Relaxed structures: Ag2MnSnS4

Biaxial strain was applied to Ag2MnSnS4 in the (001) plane. Positive strain is tensile. The atoms and the rest of the lattice relaxed, so that the only stress is the imposed one.

Ag2MnSnS4 (I-42m), -2% biaxial strain in the (001) plane, spin-polarized, relaxed in PBEsol (VASP):
{"group": "I-42m", "cell": {"a": 5.452, "c": 11.982}, "sites": [["Ag", "4d", 0, 0.5, 0.25], ["Mn", "2a", 0, 0, 0], ["S", "8i", 0.2437, 0.2437, 0.8817], ["Sn", "2b", 0, 0, 0.5]]}

Ag2MnSnS4 (I-42m), -1% biaxial strain in the (001) plane, spin-polarized, relaxed in PBEsol (VASP):
{"group": "I-42m", "cell": {"a": 5.507, "c": 11.817}, "sites": [["Ag", "4d", 0, 0.5, 0.25], ["Mn", "2a", 0, 0, 0], ["S", "8i", 0.2442, 0.2442, 0.8816], ["Sn", "2b", 0, 0, 0.5]]}

Ag2MnSnS4 (I-42m), +1% biaxial strain in the (001) plane, spin-polarized, relaxed in PBEsol (VASP):
{"group": "I-42m", "cell": {"a": 5.618, "c": 11.482}, "sites": [["Ag", "4d", 0, 0.5, 0.25], ["Mn", "2a", 0, 0, 0], ["S", "8i", 0.2451, 0.2451, 0.8813], ["Sn", "2b", 0, 0, 0.5]]}

Ag2MnSnS4 (I-42m), +2% biaxial strain in the (001) plane, spin-polarized, relaxed in PBEsol (VASP):
{"group": "I-42m", "cell": {"a": 5.674, "c": 11.313}, "sites": [["Ag", "4d", 0, 0.5, 0.25], ["Mn", "2a", 0, 0, 0], ["S", "8i", 0.2455, 0.2455, 0.8811], ["Sn", "2b", 0, 0, 0.5]]}

Ag2MnSnS4 (I-42m), +2% biaxial strain in the (001) plane, other dimensions held, spin-polarized, relaxed in PBEsol (VASP):
{"group": "I-42m", "cell": {"a": 5.674, "c": 11.651}, "sites": [["Ag", "4d", 0, 0.5, 0.25], ["Mn", "2a", 0, 0, 0], ["S", "8i", 0.2464, 0.2464, 0.8818], ["Sn", "2b", 0, 0, 0.5]]}
